Bi4Sb2STe8 (C2/m)

The starting structure is that of Bi2Te3 (R-3m), with 1/9 of the Te replaced by S and 1/3 of the Bi replaced by Sb in one ordered arrangement.

Structure relaxed by r2SCAN+rVV10 in our DFT code. Also run on that structure: the hybrid HSE06 (VASP). Relaxed separately: rVV10 (our DFT code).

Computing times, on virtual CPUs of a shared Intel Xeon (Granite Rapids) server
Method | k-points | One run
r2SCAN+rVV10 (our DFT code) | 6×3×2 | 55 s on 12 CPUs
r2SCAN+rVV10 (VASP) | 6×3×2 | not given
rVV10 (our DFT code) | 6×3×2 | 67 s on 6 CPUs
r2SCAN (our DFT code) | 6×3×2 | 84 s on 2 CPUs
HSE06 (VASP) | 3×1×1 | not given
One run is the wall time to compute the 15-atom cell from scratch, at fixed geometry with those k-points, plus any analysis of its bands, orbitals and charges, which differs between methods.

Spin-orbit coupling is left out of the properties listed below, though the crystal holds Bi, Sb and Te. The formation energy's elemental references include the S8 molecule.

Property | r2SCAN+rVV10 | HSE06 | rVV10
Band gap (eV) | 0.42 | 0.62 | 0.06
Formation energy (eV/atom) | −0.242 | n/a | −0.216
Volume per atom (Å³) | 33.26 | n/a | 34.40
Harmonic-mean electron mass (m_e) | 0.123 | n/a | n/a
Harmonic-mean hole mass (m_e) | 0.16 | n/a | n/a

In r2SCAN+rVV10 the gap is direct; the valence edge is mainly Te p.

The crystal is monoclinic (C2/m). Its primitive cell in POSCAR format:
Bi4Sb2STe8
1.0
0 -4.3058 0
10.4366 -2.1529 0.0239
1.3286 -2.1529 11.1064
S Sb Te Bi
1 2 8 4
Direct
0.5 0 0
0.3657 0.8043 0.4642
0.6343 0.1957 0.5358
0.1203 0.3549 0.4044
0.1683 0.0018 0.6615
0.8797 0.6451 0.5956
0.7859 0.3589 0.0693
0.8317 0.9982 0.3385
0.5445 0.6546 0.2564
0.4555 0.3454 0.7436
0.2141 0.6411 0.9307
0.0249 0.8264 0.1239
0.3074 0.1877 0.1974
0.6926 0.8123 0.8026
0.9751 0.1736 0.8761

Sb has 6 Te at 2.95 to 3.20 Å.